Relaxed structures: CuInPI

The amount of Pd in CuInPI was varied, by putting it in place of one Cu atom in cells of 32 and 16 atoms. In each cell the atoms and the lattice relaxed.

Pd substituting for Cu in CuInPI (I212121), 12.5% Pd, relaxed in PBE:
32
Lattice="6.1142 0 5.829 -6.125 0 5.8407 0.0054 -12.6287 -5.8348" pbc="T T T"
In 0.029 -11.599 -4.367
P -1.523 -12.625 -2.65
Cu 3.059 -11.499 -1.471
In 0.001 -7.304 -1.459
Cu -3.057 -11.499 -1.446
P 1.526 -12.625 -0.267
I 4.505 -9.551 -0.034
I -1.658 -9.464 -0.012
I -1.413 -3.135 0.007
P 1.506 -6.228 0.34
In -0.027 -11.599 1.45
Cu -3.061 -7.459 1.462
Pd 3.058 -7.492 1.456
Cu -0.054 -5.098 1.492
P 4.611 -6.228 2.572
P -1.54 -6.325 2.667
I 1.612 -9.551 2.945
I -4.464 -9.464 2.935
I 1.387 -3.158 2.936
In 3.059 -5.298 4.342
In -0.004 -7.39 4.376
In -3.067 -5.298 4.41
Cu -0.004 -1.134 4.376
P -4.582 -0.026 5.58
I -1.396 -3.158 5.816
P 1.532 -6.325 6.085
Cu 0.046 -5.098 7.26
In -3.067 -1.085 7.296
In 3.053 -1.039 7.291
I 1.405 -3.135 8.746
P -1.551 -0.026 9.013
Cu -0.009 -1.142 10.211

Pd substituting for Cu in CuInPI (I212121), 25% Pd, relaxed in PBE:
16
Lattice="-3.0721 6.3686 2.9079 3.0721 6.3686 -2.9079 -6.1067 0 -5.775" pbc="T T T"
In -3.022 7.374 -7.258
P -4.564 6.355 -5.519
Cu -6.061 7.584 -4.361
Cu -3.049 5.188 -4.336
Cu -0.036 7.584 -4.312
P -7.612 6.441 -3.21
P -1.534 6.355 -3.154
I -4.462 3.201 -2.863
I -4.707 9.569 -2.901
In -6.121 5.339 -1.428
In 0.005 5.293 -1.449
In -3.075 7.374 -1.415
I -1.616 3.125 -0.001
I -1.447 9.494 0.011
P -4.629 6.441 0.353
Pd -3.067 5.181 1.459
